Crystal record: BSi2P (I-42d)

The starting structure is a calculated one from the Alexandria database (agm002794031).

VASP relaxed the cell in r2SCAN, with PBE PAW potentials (B, Si, P), a 520 eV cutoff, Gaussian smearing of 0.1 eV. That geometry also served for the hybrid HSE06 (VASP).

Computing times, on virtual CPUs of a shared Intel Xeon server
Method | k-points | One run
r2SCAN (VASP) | 10×10×10 | 4.4 min on 2 CPUs
TASK (VASP) | 10×10×10 | 5.9 min on 1 CPU
r2SCAN+rVV10 (VASP) | 10×10×10 | 9.4 min on 1 CPU
revM11 (VASP) | 5×5×5 | 12 min on 16 CPUs
HSE06 (VASP) | 10×10×10 | 57 min on 16 CPUs
RPA@r2SCAN (VASP) | n/a | 47 min on 8 CPUs
One run is the wall time to compute the 8-atom cell from scratch, at fixed geometry with those k-points, plus any analysis of its bands, orbitals and charges, which differs between methods. HSE06 (VASP) takes its exact exchange from every second k-point along each axis. The RPA's time for a cell covers about twenty starts of its program, on the primitive cell and several k-meshes, which count as one run.

The formation energy's elemental references include orthorhombic P. A mobility here is the drift mobility that phonons alone allow, with no impurities, defects or alloy disorder; a Hall mobility can be 0.6 to 2 times that. It is from the Boltzmann equation at the r2SCAN geometry, with bands fitted to a separate HSE06 run and spin–orbit coupling added. The phonons and couplings are PBEsol's, as the program for them takes no meta-GGA. The phonons are adjusted to match the speeds of sound and zone-centre vibrations of r2SCAN (VASP), and PBEsol's permittivity is lowered by a rule tuned to measured ones. In tests with r2SCAN the mobility was 0.7 to 1.2 times the highest measured one for the purest crystals (Si, Ge, GaAs and InP). Across 33 crystals this ratio was typically 1.3, as it was with PBEsol, and between 0.8 and 5 in four cases out of five. A change of under about 10% can be numerical. For electrons, two kinds of valley lie so close in energy that HSE06's usual error could change the mobility greatly.

Method | Band gap (eV) | Formation energy (eV/atom) | Volume per atom (Å³) | Electron mobility at 300 K (mean over directions), in cm²/(V s)
r2SCAN | 0.56 | −0.205 | 15.17 | 896
HSE06 | 0.97 | n/a | n/a | n/a

In r2SCAN the gap is direct; the valence edge is mainly B p, P p and Si p; the conduction edge is mainly Si p and P s. revM11 typically makes a semiconductor's gap 4.3 eV too wide. The hybrid revM11 in the program VASP disagrees on the band gap, giving 5.00 eV. PBEsol in the program Quantum ESPRESSO disagrees on the band gap, giving 0.23 eV.

At 0 K, r2SCAN finds no imaginary vibration at the zone centre. The RPA's numerical error is about 5 meV per atom in a crystal with a clear gap and 15 in one without, or at times three times that, so it doesn't resolve smaller differences. In RPA@r2SCAN (VASP), at the r2SCAN geometry, this crystal's formation energy from the elements is −0.217 eV/atom.

data_BSi2P
_symmetry_space_group_name_H-M 'I-42d'
_symmetry_Int_Tables_number 122
_cell_length_a 4.962
_cell_length_b 4.962
_cell_length_c 9.856
_cell_angle_alpha 90
_cell_angle_beta 90
_cell_angle_gamma 90
loop_
_atom_site_label
_atom_site_fract_x
_atom_site_fract_y
_atom_site_fract_z
B1 0 0 0
Si1 0.25 0.2985 0.375
P1 0 0 0.5